Triclinic Pd7PtIn4 from first principles

Pd7PtIn4 was built from Pd2In (C2/m) by replacing 12.5% of the Pd by Pt in an ordered pattern.

Structure relaxed by r2SCAN in a DFT program. Relaxed separately: the hybrid HSE06, PBEsol and the machine-learned potential SevenNet-0.

Computing times, on virtual CPUs of a shared Intel Xeon server
Method | k-points | One run
r2SCAN | 7×5×5 | 3 min on 2 CPUs
PBEsol | 7×5×5 | 4.1 min on 1 CPU
HSE06 | 7×5×5 | 2.6 min on 8 CPUs
HSEsol | 7×5×5 | 2.6 min on 8 CPUs
SevenNet-0 | n/a | under 1 s on 1 CPU
One run is the wall time to compute the 12-atom cell from scratch, at fixed geometry with those k-points, plus any analysis of its bands, orbitals and charges, which differs between methods.

HSE06 tends to make a metal's bands too wide and its moments too large, so a GGA is often nearer to measurement. The density of states is a broadened average over interpolated bands, and can be 20% or more from the value at the Fermi level itself.

data_Pd7PtIn4
_symmetry_space_group_name_H-M 'P-1'
_symmetry_Int_Tables_number 2
_cell_length_a 4.822
_cell_length_b 6.638
_cell_length_c 7.012
_cell_angle_alpha 67.26
_cell_angle_beta 85.27
_cell_angle_gamma 73.58
loop_
_atom_site_label
_atom_site_fract_x
_atom_site_fract_y
_atom_site_fract_z
Pt1 0 0 0
Pd1 0.5 0.5 0.5
Pd2 0.7471 0.2497 0.2497
Pd3 0.6006 0.7446 0.0711
Pd4 0.1033 0.2428 0.5709
In1 0.1708 0.5226 0.1759
In2 0.6737 0.0229 0.6743

Property | r2SCAN | HSE06 | PBEsol | SevenNet-0
Formation energy (eV/atom) | −0.555 | −0.698 | −0.513 | −0.497
Volume per atom (Å³) | 16.54 | 16.57 | 16.19 | 17.15
Bulk modulus (GPa) | n/a | n/a | 161 | 136
Density of states within 0.4 eV of E_F (states/eV per atom) | 0.32 | 0.26 | 0.34 | n/a
Shear modulus (GPa) | n/a | n/a | 55 | 25
Debye temperature from elasticity (K) | n/a | n/a | 282 | 196

It has no band gap in r2SCAN. It has none in HSE06 or HSEsol either.

At 0 K, r2SCAN finds no imaginary vibration at the zone centre.